Orthorhombic Co3PtPdNi7 from first principles

Co3PtPdNi7 was derived from Fe3PtPdNi7 (Pmmm; itself made from Ni3Fe by substitution) by replacing Fe by Co.

How was it computed?
VASP relaxed the cell in PBEsol, with PBE PAW potentials (Co, Ni, Pd, Pt), a 500 eV cutoff, Gaussian smearing of 0.1 eV. A copy was also relaxed with the machine-learned potential SevenNet-l3i5.

Computing times, on virtual CPUs of a shared AMD EPYC server
Method | k-points | One run
PBEsol (VASP) | 9×9×3 | not given
SevenNet-l3i5 | n/a | under 1 s on 1 CPU
PBEsol+DMFT (w2dynamics) | 10×10×4 | 18 min on 16 CPUs
One run is the wall time to compute the 12-atom cell from scratch, at fixed geometry with those k-points, plus any analysis of its bands, orbitals and charges, which differs between methods. DMFT's k-points and times are for primitive cells, which can have fewer atoms, and one run covers its bands and all the iterations of its loop.

The spins were started parallel, and another order may lie lower.

Where are the atoms?
The crystal is orthorhombic (Pmmm). Its primitive cell in JSON:
{"lattice_angstrom": [[3.6186, 0.0, 0.0], [0.0, 0.0, -3.6145], [0.0, 10.3091, 0.0]], "species": ["Co", "Co", "Co", "Ni", "Ni", "Ni", "Ni", "Ni", "Ni", "Ni", "Pd", "Pt"], "fractional": [[0.0, 0.0, 0.6828], [0.0, 0.0, 0.0], [0.0, 0.0, 0.3172], [0.5, 0.5, 0.682], [0.5, 0.0, 0.8409], [0.0, 0.5, 0.8415], [0.5, 0.5, 0.0], [0.5, 0.0, 0.1591], [0.0, 0.5, 0.1585], [0.5, 0.5, 0.318], [0.5, 0.0, 0.5], [0.0, 0.5, 0.5]]}

What is known of its stability?
At 0 K, SevenNet-l3i5 finds no imaginary vibration in a supercell of 48 atoms. In PBEsol it is unstable against its elements.

What does the calculation predict?
Method | Formation energy (eV/atom) | Spin moment per atom (μB) | Volume per atom (Å³) | Bulk modulus (GPa)
PBEsol | 0.038 | 0.85 | 11.24 | n/a
SevenNet-l3i5 | 0.035 | n/a | 11.76 | 215

It has no band gap in PBEsol, and the states at the Fermi level are mainly Ni d and Co d. Local-orbital PBEsol in the program CP2K has no result, as it didn't converge within the allowed steps. Dynamical mean-field theory (PBEsol+DMFT in w2dynamics; U = 7.3 eV and J = 0.88 eV on Co d; U = 8.5 eV and J = 0.93 eV on Ni d; U = 5.1 eV and J = 0.7 eV on Pd d) describes the paramagnet at 600 K. Such results depend on U and J. The paramagnet is a metal whose carriers scatter off the localised d electrons of Co, so no mass enhancement is given. It has unscreened d moments of up to 1.5 μB.